Relaxed structures: Ba3TiO5

One point defect at a time was put into Ba3TiO5: O vacancy (6-fold site); Ti vacancy; Ba vacancy (10-fold site). The perfect cell has 36 atoms. Its lattice was held, and the atoms relaxed.

Ba3TiO5 (I4/mcm), relaxed in LDA:
{"group": "I4/mcm", "cell": {"a": 7.121, "c": 11.716}, "sites": [["Ba", "4a", 0, 0, 0.25], ["Ba", "8h", 0.177, 0.323, 0], ["O", "4c", 0, 0, 0], ["O", "16l", 0.1416, 0.3584, 0.3432], ["Ti", "4b", 0, 0.5, 0.25]]}

A neutral O vacancy (6-fold site) in Ba3TiO5 (I4/mcm), 36-atom cell, relaxed in LDA:
35
Lattice="-7.1209 0 0 0 -7.1209 0 0 0 11.7156" pbc="T T T"
Ba -4.853 -1.293 0.002
O -3.621 -3.571 0.22
O -0.01 -0.06 0.22
O -0.903 -4.463 1.685
O -4.584 -6.148 1.817
O -2.587 -1.023 1.817
Ba -0.029 -7.059 2.864
Ba -3.499 -3.59 2.864
Ti -3.567 -0.007 2.918
Ti -0.038 -3.598 2.994
O -2.529 -6.089 3.965
O -6.007 -4.503 4.013
O -0.943 -2.447 4.013
O -4.551 -0.99 4.051
Ba -4.81 -5.858 5.846
Ba -5.857 -2.297 5.827
Ba -2.297 -1.25 5.846
Ba -1.252 -4.812 5.856
O 0 -7.094 6.02
O -3.533 -3.561 6.02
O -2.575 -6.136 7.663
O -6.109 -4.558 7.687
O -0.997 -2.548 7.687
O -4.582 -1.022 7.692
Ba -3.575 -3.567 8.656
Ba -0.006 -0.014 8.656
Ti -0.008 -3.568 8.784
Ti -3.573 -0.013 8.777
O -4.578 -6.129 9.872
O -1.032 -4.592 9.855
O -6.129 -2.568 9.892
O -2.568 -1.018 9.872
Ba -2.309 -5.87 11.709
Ba -5.876 -4.874 11.691
Ba -1.313 -2.316 11.691

A neutral Ti vacancy in Ba3TiO5 (I4/mcm), 36-atom cell, spin-polarized, relaxed in LDA:
{"group": "P-42m", "cell": {"a": 7.121, "c": 11.716}, "sites": [["Ba", "2e", 0, 0.5, 0], ["Ba", "2f", 0, 0.5, 0.5], ["Ba", "4n", 0.1768, 0.1768, 0.7493], ["Ba", "4n", 0.3293, 0.3293, 0.2388], ["O", "4m", 0, 0.5, 0.2507], ["O", "4n", 0.1408, 0.1408, 0.0935], ["O", "4n", 0.1413, 0.1413, 0.4056], ["O", "4n", 0.3554, 0.3554, 0.8878], ["O", "4n", 0.3578, 0.3578, 0.593], ["Ti", "1a", 0, 0, 0], ["Ti", "1b", 0.5, 0.5, 0.5], ["Ti", "1c", 0, 0, 0.5]]}

A neutral Ba vacancy (10-fold site) in Ba3TiO5 (I4/mcm), 36-atom cell, spin-polarized, relaxed in LDA:
{"group": "P422", "cell": {"a": 7.121, "c": 11.716}, "sites": [["Ba", "1b", 0, 0, 0.5], ["Ba", "1c", 0.5, 0.5, 0], ["Ba", "1d", 0.5, 0.5, 0.5], ["Ba", "8p", 0.1758, 0.319, 0.7546], ["O", "2g", 0, 0, 0.2753], ["O", "2h", 0.5, 0.5, 0.2569], ["O", "8p", 0.1428, 0.361, 0.4055], ["O", "8p", 0.1517, 0.3807, 0.1], ["Ti", "2e", 0, 0.5, 0], ["Ti", "2f", 0, 0.5, 0.5]]}
